Relaxed structures: Hf5CN4

The amount of O in Hf5CN4 was varied, by putting it in place of one N atom (site 1 of 2) in cells of 30 and 10 atoms. In each cell the atoms and the lattice relaxed.

Hf5CN4 (R-3m), relaxed in PBEsol (VASP):
{"group": "R-3m", "cell": {"a": 3.197, "c": 39.02}, "sites": [["C", "3a", 0, 0, 0], ["Hf", "3b", 0, 0, 0.5], ["Hf", "6c", 0, 0, 0.1007], ["Hf", "6c", 0, 0, 0.3001], ["N", "6c", 0, 0, 0.1999], ["N", "6c", 0, 0, 0.4013]]}

O substituting for N (site 1 of 2) in Hf5CN4 (R-3m), 8.33% O, relaxed in PBEsol (VASP):
30
Lattice="-4.7961 2.7696 0.0013 4.7956 2.7688 -0.0025 -1.5934 -0.9199 -13.0154" pbc="T T T"
Hf 0.004 0.003 -11.702
Hf -1.594 2.771 -11.702
Hf 1.605 2.773 -11.74
N -1.594 0.926 -10.358
N -3.193 3.694 -10.357
N 0.003 3.695 -10.359
Hf -3.193 1.843 -9.085
Hf 0.007 1.851 -9.086
Hf 3.196 1.851 -9.087
N -0.004 0.006 -7.808
N -1.596 2.762 -7.808
N 1.608 2.775 -7.804
Hf -1.598 0.924 -6.477
Hf 1.601 0.926 -6.522
Hf 0.003 3.693 -6.522
N -3.184 1.841 -5.205
N -0.008 1.841 -5.205
N 3.199 1.86 -5.208
Hf -4.728 2.731 -3.959
Hf 1.534 2.732 -3.958
Hf -1.599 2.847 -3.96
O -1.598 0.924 -2.704
N 1.599 0.924 -2.641
N 0.001 3.692 -2.641
Hf -3.251 1.879 -1.269
Hf 0.054 1.878 -1.273
Hf -1.597 4.553 -1.27
C -0.003 0.003 -0.005
C -1.598 2.765 -0.005
C 1.601 2.77 -0.007

O substituting for N (site 1 of 2) in Hf5CN4 (R-3m), 8.33% O, relaxed in r2SCAN (VASP):
30
Lattice="-4.82 2.7833 0.0013 4.8196 2.7826 -0.0026 -1.6012 -0.9244 -13.0812" pbc="T T T"
Hf 0.004 0.003 -11.766
Hf -1.602 2.785 -11.766
Hf 1.613 2.787 -11.809
N -1.602 0.931 -10.402
N -3.209 3.712 -10.403
N 0.003 3.714 -10.404
Hf -3.21 1.851 -9.128
Hf 0.009 1.861 -9.129
Hf 3.211 1.86 -9.131
N -0.006 0.006 -7.851
N -1.604 2.775 -7.851
N 1.618 2.789 -7.847
Hf 1.609 0.931 -6.555
Hf 0.004 3.711 -6.555
Hf -1.606 0.928 -6.507
N -3.195 1.847 -5.229
N -0.012 1.848 -5.23
N 3.215 1.875 -5.232
Hf -4.745 2.741 -3.985
Hf 1.535 2.741 -3.983
Hf -1.606 2.869 -3.987
O -1.605 0.929 -2.728
N 1.607 0.928 -2.659
N 0.001 3.71 -2.659
Hf -3.272 1.891 -1.267
Hf 0.059 1.89 -1.271
Hf -1.605 4.57 -1.268
C -0.004 0.003 -0.005
C -1.606 2.778 -0.005
C 1.609 2.784 -0.006

O substituting for N (site 1 of 2) in Hf5CN4 (R-3m), 25% O, relaxed in PBEsol (VASP):
10
Lattice="1.6017 2.7742 0 -1.6017 2.7742 0 0 -1.8495 12.9739" pbc="T T T"
Hf 0 3.699 1.296
N 0 1.849 2.659
Hf 0 0 3.916
N 0 3.699 5.189
Hf 0 1.849 6.506
N 0 0 7.786
Hf 0 3.699 8.971
O 0 1.849 10.33
Hf 0 0 11.747
C 0 3.699 12.958

O substituting for N (site 1 of 2) in Hf5CN4 (R-3m), 25% O, relaxed in r2SCAN (VASP):
10
Lattice="1.6092 2.7872 0 -1.6092 2.7872 0 0 -1.8581 13.055" pbc="T T T"
Hf 0 3.716 1.297
N 0 1.858 2.687
Hf 0 0 3.942
N 0 3.716 5.214
Hf 0 1.858 6.552
N 0 0 7.835
Hf 0 3.716 9.008
O 0 1.858 10.39
Hf 0 0 11.838
C 0 3.716 13.04
